Li2BaCaAs2 (P-3m1)

The starting structure is a calculated one from the Alexandria database (agm004745545).

PBEsol: plane-wave DFT (VASP), gave the structure
HSE06: hybrid DFT (VASP), at the PBEsol geometry
PET-OMat-S: machine-learned potential, relaxed for itself
r2SCAN: meta-GGA DFT (GPAW), at the PBEsol geometry

Computing times, on virtual CPUs of a shared Intel Xeon server
Method | k-points | One run
PBEsol (VASP) | 7×7×3 | not given
r2SCAN (GPAW) | 7×7×3 | 84 s on 2 CPUs
HSE06 (VASP) | 4×4×2 | not given
r2SCANh (VASP) | 4×4×2 | not given
PET-OMat-S | n/a | under 1 s on 1 CPU
One run is the wall time to compute the 6-atom cell from scratch, at fixed geometry with those k-points, plus any analysis of its bands, orbitals and charges, which differs between methods.

Trigonal, P-3m1 (No. 164), with a = 4.507 Å, c = 7.814 Å
Li 2d (1/3, 2/3, 0.323)
Ca 1b (0, 0, 1/2)
As 2d (2/3, 1/3, 0.282)
Ba 1a (0, 0, 0)

At 0 K, PBEsol finds no imaginary vibration at the zone centre.

Band gap (eV): PBEsol gives 0.50, HSE06 gives 1.17, r2SCAN gives 0.88
Formation energy (eV/atom): PBEsol gives −1.039, PET-OMat-S gives −1.017
Volume per atom (Å³): PBEsol gives 22.91, PET-OMat-S gives 23.94
Bulk modulus (GPa): PBEsol gives 43, PET-OMat-S gives 40
Harmonic-mean electron mass (m_e): PBEsol gives 0.423
Harmonic-mean hole mass (m_e): PBEsol gives 0.18
Shear modulus (GPa): PBEsol gives 33, PET-OMat-S gives 29
Debye temperature from elasticity (K): PBEsol gives 328, PET-OMat-S gives 312
Highest TO phonon at Γ (cm⁻¹): PBEsol gives 395, PET-OMat-S gives 374

In PBEsol the gap is indirect; the valence edge is mainly As p; the conduction edge is mainly Ba d and Ca d.